Computed properties of Fe2Pt3Ni2 (I4mm)

This crystal was built from Co2Pt3Ni2 (Fmm2; itself made from Ni by substitution) by replacing Co by Fe.

Method
We optimised the atoms and lattice with plane-wave PBEsol in our DFT code, keeping the symmetry. We then ran the hybrid HSE06 (our DFT code) and r2SCAN (VASP) on the result. For comparison we relaxed it with the machine-learned potential PET-OMat-S.

Computing times, on virtual CPUs of a shared AMD EPYC server
Method | k-points | One run
PBEsol (our DFT code) | 14×14×14 | 2.7 min on 2 CPUs
r2SCAN (VASP) | 14×14×14 | not given
HSE06 (our DFT code) | 11×11×11 | 2.7 min on 16 CPUs
HISS (our DFT code) | 11×11×11 | 3.7 min on 16 CPUs
PET-OMat-S | n/a | under 1 s on 1 CPU
PBEsol+DMFT (w2dynamics) | 14×14×14 | not given
One run is the wall time to compute the 7-atom cell from scratch, at fixed geometry with those k-points, plus any analysis of its bands, orbitals and charges, which differs between methods. DMFT's k-points and times are for primitive cells, which can have fewer atoms, and one run covers its bands and all the iterations of its loop.

HSE06 tends to make a metal's bands too wide and its moments too large, so a GGA is often nearer to measurement. The density of states is a broadened average over interpolated bands, and can be 20% or more from the value at the Fermi level itself. The spins were started parallel, and another order may lie lower.

Structure
{"space_group": "I4mm (No. 107)", "abc_angstrom": [2.673, 2.673, 25.117], "angles": [90, 90, 90], "sites": [["Fe", "2a", 0, 0, 0.1535], ["Fe", "2a", 0, 0, 0.4239], ["Ni", "2a", 0, 0, 0.7161], ["Ni", "2a", 0, 0, 0.2784], ["Pt", "2a", 0, 0, 0.9963], ["Pt", "2a", 0, 0, 0.581], ["Pt", "2a", 0, 0, 0.8508]]}

Properties
Property | Method and value
Formation energy (eV/atom) | PBEsol gives −0.108, PET-OMat-S gives −0.134
Spin moment per atom (μB) | PBEsol gives 1.11, HSE06 gives 1.32, r2SCAN gives 1.21
Volume per atom (Å³) | PBEsol gives 12.82, PET-OMat-S gives 13.30
Bulk modulus (GPa) | PET-OMat-S gives 98
Density of states at E_F (states/eV per atom) | PBEsol gives 1.08, HSE06 gives 0.35, r2SCAN gives 0.85

It has no band gap in PBEsol, and the states at the Fermi level are mainly Ni d, Fe d and Pt d. It has none in HSE06 or HISS either. The force field EAM disagrees on the bulk modulus, giving 181 GPa. Dynamical mean-field theory (PBEsol+DMFT in w2dynamics; U = 6.6 eV and J = 0.82 eV on Fe d; U = 8.5 eV and J = 0.93 eV on Ni d) describes the paramagnet at 600 K. Such results depend on U and J. The paramagnet is a bad metal, in which d electrons of Fe scatter too strongly to form quasiparticles, so it has no mass enhancement. It has unscreened d moments of up to 2.5 μB.

Stability
At 0 K, PET-OMat-S finds no imaginary vibration at the zone centre.